Relaxed structures: Ga2NAs

The amount of Ge in Ga2NAs was varied, by putting it in place of one As atom (site 1 of 2) in cells of 32 and 16 atoms. In each cell the atoms and the lattice relaxed.

Ge substituting for As (site 1 of 2) in Ga2NAs (P3m1), 12.5% Ge, relaxed in PBE (VASP):
{"group": "P3m1", "cell": {"a": 7.217, "c": 12.266}, "sites": [["As", "1a", 0, 0, 0.3364], ["As", "3d", 0.0009, 0.5005, 0.3389], ["As", "3d", 0.1678, 0.3356, 0.0455], ["Ga", "1a", 0, 0, 0.5441], ["Ga", "1a", 0, 0, 0.953], ["Ga", "1c", "2/3", "1/3", 0.2491], ["Ga", "1c", "2/3", "1/3", 0.7458], ["Ga", "3d", 0.0007, 0.5003, 0.5453], ["Ga", "3d", 0.1662, 0.3324, 0.7465], ["Ga", "3d", 0.1672, 0.3344, 0.2471], ["Ga", "3d", 0.5027, 0.0055, 0.9485], ["Ge", "1c", "2/3", "1/3", 0.0525], ["N", "1a", 0, 0, 0.7927], ["N", "1c", "2/3", "1/3", 0.5849], ["N", "3d", 0.0011, 0.5006, 0.7897], ["N", "3d", 0.1662, 0.3324, 0.5855]]}

Ge substituting for As (site 1 of 2) in Ga2NAs (P3m1), 25% Ge, relaxed in PBE (VASP):
16
Lattice="1.7996 3.117 0 1.7996 -3.117 0 0 0 -24.5432" pbc="T T T"
Ga 1.8 1.039 -23.871
N 1.8 1.039 -21.906
Ga 0 0 -21.373
N 0 0 -19.4
Ga 1.8 1.039 -18.892
As 1.8 1.039 -16.378
Ga 0 0 -15.279
As 0 0 -12.841
Ga 1.8 1.039 -11.71
N 1.8 1.039 -9.751
Ga 0 0 -9.198
N 0 0 -7.237
Ga 1.8 1.039 -6.702
As 1.8 1.039 -4.21
Ga 0 0 -3.093
Ge 0 0 -0.641
